Relaxed structures: Cs4Au3Ag

In Cs4Au3Ag, one Ag atom in 4 was replaced by Cu, Zn or Pd. All runs used one cell of 32 atoms, in which the atoms and the lattice relaxed.

Cu substituting for Ag in Cs4Au3Ag (Pmm2), 1 in 4, relaxed in r2SCAN:
{"group": "Fmm2", "cell": {"a": 10.272, "b": 19.827, "c": 25.649}, "sites": [["Ag", "4a", 0, 0, 0.1573], ["Ag", "8c", 0, 0.248, 0.6583], ["Au", "8b", 0.25, 0.25, 0.4011], ["Au", "8c", 0, 0.1191, 0.707], ["Au", "8c", 0, 0.1257, 0.2107], ["Au", "8d", 0.2493, 0, 0.4013], ["Au", "16e", 0.2495, 0.1249, 0.4619], ["Cs", "4a", 0, 0, 0.5012], ["Cs", "4a", 0, 0, 0.9995], ["Cs", "8b", 0.25, 0.25, 0.2561], ["Cs", "8c", 0, 0.1247, 0.8614], ["Cs", "8c", 0, 0.1251, 0.362], ["Cs", "8c", 0, 0.2497, 0.0002], ["Cs", "8d", 0.2481, 0, 0.2566], ["Cs", "16e", 0.2496, 0.1234, 0.6106], ["Cu", "4a", 0, 0, 0.6669]]}

Cu substituting for Ag in Cs4Au3Ag (Pmm2), 1 in 4, relaxed in PBEsol:
{"group": "Fmm2", "cell": {"a": 10.11, "b": 19.465, "c": 24.954}, "sites": [["Ag", "4a", 0, 0, 0.1574], ["Ag", "8c", 0, 0.2483, 0.6583], ["Au", "8b", 0.25, 0.25, 0.4029], ["Au", "8c", 0, 0.1199, 0.7066], ["Au", "8c", 0, 0.1256, 0.21], ["Au", "8d", 0.2493, 0, 0.403], ["Au", "16e", 0.2495, 0.125, 0.4604], ["Cs", "4a", 0, 0, 0.0005], ["Cs", "4a", 0, 0, 0.5022], ["Cs", "8b", 0.25, 0.25, 0.2567], ["Cs", "8c", 0, 0.1247, 0.8609], ["Cs", "8c", 0, 0.1251, 0.3613], ["Cs", "8c", 0, 0.2498, 0.0013], ["Cs", "8d", 0.2489, 0, 0.257], ["Cs", "16e", 0.2496, 0.1234, 0.6101], ["Cu", "4a", 0, 0, 0.6662]]}

Zn substituting for Ag in Cs4Au3Ag (Pmm2), 1 in 4, relaxed in r2SCAN:
{"group": "Fmm2", "cell": {"a": 10.283, "b": 19.993, "c": 25.609}, "sites": [["Ag", "4a", 0, 0, 0.159], ["Ag", "8c", 0, 0.2465, 0.6601], ["Au", "8b", 0.25, 0.25, 0.4016], ["Au", "8c", 0, 0.1178, 0.705], ["Au", "8c", 0, 0.1268, 0.2103], ["Au", "8d", 0.2492, 0, 0.4024], ["Au", "16e", 0.2494, 0.1252, 0.9613], ["Cs", "4a", 0, 0, 0.4998], ["Cs", "4a", 0, 0, 0.9998], ["Cs", "8b", 0.25, 0.25, 0.2571], ["Cs", "8c", 0, 0.1242, 0.8618], ["Cs", "8c", 0, 0.1259, 0.3624], ["Cs", "8c", 0, 0.2491, 0.4997], ["Cs", "8d", 0.2418, 0, 0.2593], ["Cs", "16e", 0.244, 0.1262, 0.1091], ["Zn", "4a", 0, 0, 0.6645]]}

Zn substituting for Ag in Cs4Au3Ag (Pmm2), 1 in 4, relaxed in PBEsol:
{"group": "Fmm2", "cell": {"a": 10.109, "b": 19.776, "c": 24.856}, "sites": [["Ag", "4a", 0, 0, 0.1615], ["Ag", "8c", 0, 0.2471, 0.6609], ["Au", "8b", 0.25, 0.25, 0.4039], ["Au", "8c", 0, 0.1192, 0.7038], ["Au", "8c", 0, 0.1266, 0.2074], ["Au", "8d", 0.2493, 0, 0.4049], ["Au", "16e", 0.2496, 0.1248, 0.959], ["Cs", "4a", 0, 0, 0.0015], ["Cs", "4a", 0, 0, 0.5011], ["Cs", "8b", 0.25, 0.25, 0.2581], ["Cs", "8c", 0, 0.1243, 0.8609], ["Cs", "8c", 0, 0.1258, 0.3611], ["Cs", "8c", 0, 0.2491, 0.501], ["Cs", "8d", 0.2446, 0, 0.2603], ["Cs", "16e", 0.2456, 0.126, 0.1084], ["Zn", "4a", 0, 0, 0.6657]]}

Pd substituting for Ag in Cs4Au3Ag (Pmm2), 1 in 4, relaxed in r2SCAN:
{"group": "Fmm2", "cell": {"a": 10.242, "b": 20.0, "c": 25.515}, "sites": [["Ag", "4a", 0, 0, 0.1557], ["Ag", "8c", 0, 0.2465, 0.1562], ["Au", "8b", 0.25, 0.25, 0.4007], ["Au", "8c", 0, 0.1235, 0.2113], ["Au", "8c", 0, 0.1284, 0.706], ["Au", "8d", 0.2495, 0, 0.4018], ["Au", "16e", 0.2486, 0.125, 0.4616], ["Cs", "4a", 0, 0, 0.5019], ["Cs", "4a", 0, 0, 0.9992], ["Cs", "8b", 0.25, 0.25, 0.2548], ["Cs", "8c", 0, 0.1244, 0.8604], ["Cs", "8c", 0, 0.1249, 0.3619], ["Cs", "8c", 0, 0.249, 0.0002], ["Cs", "8d", 0.2466, 0, 0.2565], ["Cs", "16e", 0.2464, 0.1204, 0.6111], ["Pd", "4a", 0, 0, 0.6772]]}

Pd substituting for Ag in Cs4Au3Ag (Pmm2), 1 in 4, relaxed in PBEsol (doubtful: this method may have relaxed the cell to another structure than the given one):
{"group": "Fmm2", "cell": {"a": 10.195, "b": 19.665, "c": 24.749}, "sites": [["Ag", "4a", 0, 0, 0.8449], ["Ag", "8c", 0, 0.243, 0.8456], ["Au", "8b", 0.25, 0.25, 0.0982], ["Au", "8c", 0, 0.1223, 0.7894], ["Au", "8c", 0, 0.1322, 0.2995], ["Au", "8d", 0.2466, 0, 0.5951], ["Au", "16e", 0.2498, 0.1259, 0.0406], ["Cs", "4a", 0, 0, 0.0013], ["Cs", "4a", 0, 0, 0.4991], ["Cs", "8b", 0.25, 0.25, 0.2455], ["Cs", "8c", 0, 0.1216, 0.1424], ["Cs", "8c", 0, 0.127, 0.6382], ["Cs", "8c", 0, 0.2499, 0.9999], ["Cs", "8d", 0.2355, 0, 0.7394], ["Cs", "16e", 0.2489, 0.1198, 0.3904], ["Pd", "4a", 0, 0, 0.2999]]}
